Relaxed structures: Zr3Ni4Si4

In Zr3Ni4Si4, one Zr atom in 9 (12-fold site) was replaced by Ti or Hf. All runs used one cell of 33 atoms, in which the atoms and the lattice relaxed.

Zr3Ni4Si4 (Immm), relaxed in r2SCAN+rVV10:
{"group": "Immm", "cell": {"a": 3.848, "b": 6.35, "c": 12.659}, "sites": [["Ni", "8l", 0, 0.3012, 0.3233], ["Si", "4h", 0, 0.1941, 0.5], ["Si", "4i", 0, 0, 0.2137], ["Zr", "2a", 0, 0, 0], ["Zr", "4j", 0, 0.5, 0.1271]]}

Zr3Ni4Si4 (Immm), relaxed in HSE06:
{"group": "Immm", "cell": {"a": 3.848, "b": 6.359, "c": 12.655}, "sites": [["Ni", "8l", 0, 0.3005, 0.3229], ["Si", "4h", 0, 0.1937, 0.5], ["Si", "4i", 0, 0, 0.2138], ["Zr", "2a", 0, 0, 0], ["Zr", "4j", 0, 0.5, 0.1271]]}

Zr3Ni4Si4 (Immm), relaxed in HSE03:
{"group": "Immm", "cell": {"a": 3.85, "b": 6.361, "c": 12.671}, "sites": [["Ni", "8l", 0, 0.3006, 0.3232], ["Si", "4h", 0, 0.1936, 0.5], ["Si", "4i", 0, 0, 0.2139], ["Zr", "2a", 0, 0, 0], ["Zr", "4j", 0, 0.5, 0.1271]]}

Ti substituting for Zr (12-fold site) in Zr3Ni4Si4 (Immm), 1 in 9, relaxed in r2SCAN:
33
Lattice="-1.9171 -3.1838 -6.3078 1.9171 3.1838 -6.3078 7.6689 -6.3677 0" pbc="T T T"
Zr 3.854 -3.169 -11.023
Ni 5.755 -5.097 -10.36
Ni 1.901 -1.267 -10.384
Si 7.634 -6.373 -9.879
Si 1.917 -3.184 -9.014
Si 5.764 -3.15 -9.003
Ni 3.869 -4.452 -8.538
Ni 7.632 -4.461 -8.528
Ni -0.034 -1.916 -8.538
Ni 3.83 -1.915 -8.538
Ti 5.752 -6.368 -7.902
Zr 1.918 -0.002 -7.91
Si 3.867 -7.584 -6.325
Si 7.636 -5.152 -6.325
Si 3.873 -5.138 -6.339
Zr 1.917 -3.184 -6.316
Zr 5.768 -3.172 -6.299
Zr 9.57 -3.196 -6.299
Si -0.038 -1.229 -6.339
Si 3.839 -1.234 -6.304
Si 3.83 1.234 -6.304
Zr 5.752 -6.368 -4.716
Zr 1.897 -0.015 -4.715
Ni 7.665 -4.455 -4.052
Ni 3.855 -4.437 -4.094
Ni -0.02 -1.931 -4.094
Ni 3.85 -1.917 -4.076
Si 1.917 -3.184 -3.621
Si 5.787 -3.178 -3.572
Si -0.012 -0.034 -2.695
Ni 5.788 -5.091 -2.22
Ni 1.921 -1.269 -2.23
Zr 3.833 -3.182 -1.602

Ti substituting for Zr (12-fold site) in Zr3Ni4Si4 (Immm), 1 in 9, relaxed in PBEsol:
33
Lattice="-1.9077 -3.1685 -6.2784 1.9077 3.1685 -6.2784 7.6308 -6.3372 0" pbc="T T T"
Zr 3.835 -3.152 -10.978
Ni 5.726 -5.072 -10.316
Ni 1.892 -1.259 -10.338
Si 7.597 -6.342 -9.831
Si 1.908 -3.169 -8.975
Si 5.735 -3.134 -8.964
Ni 3.848 -4.427 -8.497
Ni 7.595 -4.437 -8.486
Ni -0.033 -1.91 -8.497
Ni 3.811 -1.907 -8.496
Ti 5.723 -6.337 -7.857
Zr 1.908 -0.002 -7.867
Si 3.847 -7.552 -6.293
Si 3.853 -5.108 -6.309
Si 7.599 -5.122 -6.293
Zr 1.908 -3.169 -6.287
Zr 5.74 -3.157 -6.27
Zr 9.522 -3.18 -6.27
Si -0.038 -1.229 -6.309
Si 3.82 -1.233 -6.275
Si 3.811 1.233 -6.275
Zr 5.723 -6.337 -4.7
Zr 1.888 -0.016 -4.7
Ni 3.835 -4.414 -4.079
Ni -0.02 -1.923 -4.079
Ni 3.831 -1.909 -4.059
Ni 7.628 -4.433 -4.037
Si 1.908 -3.169 -3.601
Si 5.757 -3.163 -3.552
Si -0.012 -0.035 -2.686
Ni 5.759 -5.069 -2.207
Ni 1.912 -1.262 -2.218
Zr 3.815 -3.167 -1.588

Ti substituting for Zr (12-fold site) in Zr3Ni4Si4 (Immm), 1 in 9, relaxed in r2SCAN+rVV10:
33
Lattice="-1.913 -3.1748 -6.2951 1.913 3.1748 -6.2951 7.6526 -6.35 0" pbc="T T T"
Zr 3.846 -3.159 -10.999
Ni 1.897 -1.263 -10.363
Ni 5.743 -5.082 -10.338
Si 7.618 -6.356 -9.862
Si 1.913 -3.175 -8.994
Si 5.752 -3.14 -8.982
Ni 3.86 -4.439 -8.521
Ni 7.615 -4.448 -8.511
Ni -0.034 -1.911 -8.521
Ni 3.822 -1.91 -8.521
Ti 5.74 -6.35 -7.888
Zr 1.914 -0.002 -7.895
Si 3.859 -7.564 -6.312
Si 3.864 -5.122 -6.327
Si 7.62 -5.136 -6.312
Zr 1.913 -3.175 -6.304
Zr 5.756 -3.163 -6.287
Zr 9.549 -3.187 -6.287
Si -0.038 -1.228 -6.327
Si 3.831 -1.232 -6.291
Si 3.822 1.232 -6.291
Zr 5.74 -6.35 -4.705
Zr 1.893 -0.016 -4.704
Ni 3.846 -4.424 -4.086
Ni -0.02 -1.926 -4.086
Ni 3.842 -1.912 -4.067
Ni 7.649 -4.443 -4.043
Si 1.913 -3.175 -3.616
Si 5.774 -3.17 -3.566
Si -0.012 -0.035 -2.687
Ni 5.777 -5.077 -2.216
Ni 1.917 -1.265 -2.226
Zr 3.825 -3.173 -1.6

Ti substituting for Zr (12-fold site) in Zr3Ni4Si4 (Immm), 1 in 9, relaxed in HSE06:
33
Lattice="-1.913 -3.1785 -6.2931 1.913 3.1785 -6.2931 7.6527 -6.3574 0" pbc="T T T"
Zr 3.847 -3.163 -10.995
Ni 1.897 -1.269 -10.355
Ni 5.743 -5.085 -10.334
Si 7.616 -6.362 -9.856
Si 1.913 -3.179 -8.991
Si 5.753 -3.146 -8.977
Ni 3.862 -4.451 -8.522
Ni 7.614 -4.46 -8.511
Ni -0.035 -1.906 -8.522
Ni 3.822 -1.908 -8.523
Ti 5.74 -6.357 -7.886
Zr 1.915 -0.002 -7.894
Si 3.859 -7.571 -6.312
Si 3.864 -5.13 -6.326
Si 7.621 -5.144 -6.312
Zr 1.913 -3.179 -6.302
Zr 5.756 -3.165 -6.284
Zr 9.549 -3.192 -6.284
Si -0.038 -1.227 -6.326
Si 3.831 -1.231 -6.29
Si 3.822 1.231 -6.29
Zr 5.74 -6.357 -4.705
Zr 1.893 -0.016 -4.702
Ni 3.847 -4.433 -4.08
Ni -0.021 -1.924 -4.08
Ni 3.843 -1.91 -4.062
Ni 7.65 -4.451 -4.04
Si 1.913 -3.179 -3.615
Si 5.776 -3.174 -3.563
Si -0.013 -0.033 -2.684
Ni 5.778 -5.076 -2.218
Ni 1.918 -1.27 -2.23
Zr 3.824 -3.177 -1.601

Hf substituting for Zr (12-fold site) in Zr3Ni4Si4 (Immm), 1 in 9, relaxed in r2SCAN:
33
Lattice="-1.9257 -3.1835 -6.3343 1.9257 3.1835 -6.3343 7.7025 -6.3668 0" pbc="T T T"
Zr 3.856 -3.181 -11.063
Ni 5.777 -5.101 -10.421
Ni 1.923 -1.266 -10.429
Si 7.698 -6.367 -9.954
Si 1.926 -3.183 -9.046
Si 5.78 -3.174 -9.045
Ni 3.862 -4.453 -8.572
Ni 7.691 -4.453 -8.569
Ni -0.011 -1.914 -8.572
Ni 3.85 -1.918 -8.572
Hf 5.777 -6.367 -7.948
Zr 1.928 0.001 -7.942
Si 3.857 -7.598 -6.336
Si 3.858 -5.134 -6.34
Si 7.697 -5.136 -6.336
Zr 1.926 -3.183 -6.336
Zr 5.78 -3.184 -6.335
Zr 9.625 -3.183 -6.335
Si -0.007 -1.233 -6.34
Si 3.852 -1.235 -6.333
Si 3.85 1.235 -6.333
Zr 5.777 -6.367 -4.729
Zr 1.921 -0.002 -4.728
Ni 3.855 -4.446 -4.1
Ni 7.702 -4.449 -4.087
Ni -0.004 -1.921 -4.1
Ni 3.854 -1.917 -4.095
Si 1.926 -3.183 -3.626
Si 5.781 -3.183 -3.62
Si -0.003 -0.009 -2.71
Ni 5.788 -5.097 -2.234
Ni 1.927 -1.265 -2.238
Zr 3.849 -3.184 -1.607

Hf substituting for Zr (12-fold site) in Zr3Ni4Si4 (Immm), 1 in 9, relaxed in PBEsol:
33
Lattice="-1.9166 -3.1673 -6.3051 1.9166 3.1673 -6.3051 7.6659 -6.3343 0" pbc="T T T"
Zr 3.837 -3.165 -11.017
Ni 5.75 -5.076 -10.377
Ni 1.915 -1.259 -10.383
Si 7.663 -6.335 -9.907
Si 1.916 -3.167 -9.006
Si 5.752 -3.158 -9.006
Ni 3.843 -4.429 -8.53
Ni 7.655 -4.429 -8.527
Ni -0.01 -1.906 -8.53
Ni 3.831 -1.91 -8.53
Hf 5.749 -6.334 -7.905
Zr 1.919 0.001 -7.899
Si 3.837 -7.565 -6.306
Si 3.838 -5.103 -6.31
Si 7.662 -5.104 -6.306
Zr 1.916 -3.167 -6.307
Zr 5.752 -3.167 -6.306
Zr 9.58 -3.167 -6.306
Si -0.005 -1.231 -6.31
Si 3.834 -1.233 -6.304
Si 3.832 1.233 -6.304
Zr 5.749 -6.334 -4.714
Zr 1.913 -0.002 -4.712
Ni 3.836 -4.422 -4.083
Ni 7.666 -4.425 -4.071
Ni -0.003 -1.912 -4.083
Ni 3.835 -1.908 -4.078
Si 1.916 -3.167 -3.607
Si 5.752 -3.166 -3.602
Si -0.003 -0.01 -2.701
Ni 5.76 -5.072 -2.222
Ni 1.918 -1.258 -2.225
Zr 3.831 -3.168 -1.594

Hf substituting for Zr (12-fold site) in Zr3Ni4Si4 (Immm), 1 in 9, relaxed in r2SCAN+rVV10:
33
Lattice="-1.9215 -3.1743 -6.3209 1.9215 3.1743 -6.3209 7.6858 -6.3486 0" pbc="T T T"
Zr 3.847 -3.172 -11.038
Ni 5.765 -5.087 -10.399
Ni 1.919 -1.262 -10.406
Si 7.682 -6.349 -9.936
Si 1.921 -3.174 -9.024
Si 5.767 -3.165 -9.023
Ni 3.854 -4.44 -8.554
Ni 7.674 -4.44 -8.551
Ni -0.011 -1.908 -8.554
Ni 3.842 -1.913 -8.555
Hf 5.764 -6.349 -7.933
Zr 1.923 0 -7.926
Si 3.849 -7.578 -6.323
Si 3.85 -5.118 -6.327
Si 7.68 -5.119 -6.323
Zr 1.921 -3.174 -6.323
Zr 5.768 -3.175 -6.321
Zr 9.604 -3.174 -6.321
Si -0.007 -1.231 -6.327
Si 3.844 -1.233 -6.319
Si 3.842 1.233 -6.319
Zr 5.764 -6.349 -4.718
Zr 1.917 -0.002 -4.717
Ni 3.846 -4.433 -4.091
Ni 7.685 -4.436 -4.078
Ni -0.003 -1.915 -4.091
Ni 3.846 -1.912 -4.086
Si 1.921 -3.174 -3.621
Si 5.768 -3.174 -3.615
Si -0.003 -0.009 -2.702
Ni 5.776 -5.082 -2.23
Ni 1.923 -1.261 -2.234
Zr 3.841 -3.175 -1.605

Hf substituting for Zr (12-fold site) in Zr3Ni4Si4 (Immm), 1 in 9, relaxed in HSE06:
33
Lattice="-1.9225 -3.1793 -6.3213 1.9225 3.1793 -6.3213 7.6896 -6.3582 0" pbc="T T T"
Zr 3.848 -3.178 -11.037
Ni 5.767 -5.091 -10.397
Ni 1.921 -1.269 -10.403
Si 7.688 -6.358 -9.938
Si 1.922 -3.179 -9.026
Si 5.77 -3.172 -9.025
Ni 3.853 -4.451 -8.559
Ni 7.681 -4.451 -8.556
Ni -0.008 -1.907 -8.559
Ni 3.843 -1.911 -8.56
Hf 5.767 -6.358 -7.935
Zr 1.925 0.001 -7.928
Si 3.847 -7.588 -6.322
Si 3.848 -5.128 -6.325
Si 7.687 -5.128 -6.322
Zr 1.922 -3.179 -6.323
Zr 5.769 -3.18 -6.322
Si -0.003 -1.23 -6.325
Si 3.845 -1.232 -6.32
Si 3.844 1.232 -6.32
Zr 5.767 -6.358 -4.717
Zr 1.919 -0.001 -4.716
Ni 3.847 -4.445 -4.086
Ni 7.69 -4.447 -4.076
Ni -0.002 -1.913 -4.086
Ni 3.846 -1.91 -4.082
Si 1.922 -3.179 -3.62
Si 5.769 -3.179 -3.617
Si -0.002 -0.007 -2.703
Ni 5.776 -5.086 -2.235
Ni 1.924 -1.268 -2.238
Zr 3.842 -3.18 -1.607
Zr 7.688 -6.357 -0.001

Hf substituting for Zr (12-fold site) in Zr3Ni4Si4 (Immm), 1 in 9, relaxed in HSE03:
33
Lattice="-1.9237 -3.18 -6.3295 1.9237 3.18 -6.3295 7.694 -6.3597 0" pbc="T T T"
Zr 3.85 -3.179 -11.051
Ni 5.77 -5.092 -10.414
Ni 1.922 -1.268 -10.42
Si 7.693 -6.36 -9.95
Si 1.923 -3.18 -9.038
Si 5.773 -3.172 -9.038
Ni 3.856 -4.452 -8.567
Ni 7.685 -4.451 -8.564
Ni -0.009 -1.908 -8.567
Ni 3.845 -1.913 -8.567
Hf 5.77 -6.36 -7.945
Zr 1.926 0.001 -7.938
Si 3.85 -7.59 -6.33
Si 3.85 -5.129 -6.333
Si 7.691 -5.129 -6.33
Zr 1.923 -3.18 -6.331
Zr 5.773 -3.181 -6.33
Si -0.003 -1.231 -6.333
Si 3.848 -1.232 -6.328
Si 3.847 1.232 -6.328
Zr 5.77 -6.36 -4.723
Zr 1.92 -0.001 -4.722
Ni 3.849 -4.445 -4.094
Ni 7.694 -4.447 -4.084
Ni -0.002 -1.915 -4.094
Ni 3.848 -1.911 -4.09
Si 1.923 -3.18 -3.624
Si 5.772 -3.18 -3.62
Si -0.002 -0.007 -2.708
Ni 5.779 -5.088 -2.234
Ni 1.925 -1.267 -2.238
Zr 3.845 -3.18 -1.609
Zr 7.692 -6.359 -0.001
